Tetragonal La5CSe4 from first principles

The starting structure is a calculated one from the Alexandria database (agm006091266).

How was it computed?
The geometry is from r2SCAN (our DFT code, 500 eV cutoff) under symmetry constraints. Values from the hybrid HSE06 (our DFT code), PBEsol (our DFT code) and the machine-learned potential SevenNet-0 follow a separate relaxation.

Computing times, on virtual CPUs of a shared AMD EPYC server
Method | k-points | One run
r2SCAN (our DFT code) | 6×6×6 | 2.3 min on 1 CPU
PBEsol (our DFT code) | 6×6×6 | 1.8 min on 1 CPU
r2SCAN+SOC (our DFT code) | 6×6×6 | 2.1 min on 4 CPUs
mBEEF (VASP) | 6×6×6 | not given
HSE06 (our DFT code) | 6×6×6 | 2.4 min on 8 CPUs
SevenNet-0 | n/a | under 1 s on 1 CPU
One run is the wall time to compute the 10-atom cell from scratch, at fixed geometry with those k-points, plus any analysis of its bands, orbitals and charges, which differs between methods.

The formation energy's elemental references include diamond-cubic C. HSE06 tends to make a metal's bands too wide and its moments too large, so a GGA is often nearer to measurement. The density of states is a broadened average over interpolated bands, and can be 20% or more from the value at the Fermi level itself.

What does the calculation predict?
Property | r2SCAN | HSE06 | PBEsol | SevenNet-0
Formation energy (eV/atom) | −1.864 | −1.801 | −1.617 | −1.665
Volume per atom (Å³) | 27.20 | 26.85 | 26.05 | 26.98
Bulk modulus (GPa) | 71 | n/a | 76 | 65
Density of states at E_F (states/eV per atom) | 0.49 | 0.41 | 0.49 | n/a
Shear modulus (GPa) | 39 | n/a | 40 | 28
Debye temperature from elasticity (K) | 275 | n/a | 276 | 235
Highest phonon at Γ (cm⁻¹) | n/a | n/a | 287 | 248

It has no band gap in r2SCAN, and the states at the Fermi level are mainly La d. It has none in HSE06 either.

What is known of its stability?
At 0 K, PBEsol finds no imaginary vibration at the zone centre.

Where are the atoms?
The crystal is tetragonal (I4). Its primitive cell in POSCAR format:
La5CSe4
1.0
-4.7418 4.7418 3.0244
4.7418 -4.7418 3.0244
4.7418 4.7418 -3.0244
C Se La
1 4 5
Direct
0.5523 0.5523 0
0.1187 0.33 0.3959
0.7228 0.1187 0.7887
0.9341 0.7228 0.6041
0.33 0.9341 0.2113
0.0055 0.0055 0
0.6193 0.7965 0.3599
0.2594 0.6193 0.8228
0.4366 0.2594 0.6401
0.7965 0.4366 0.1772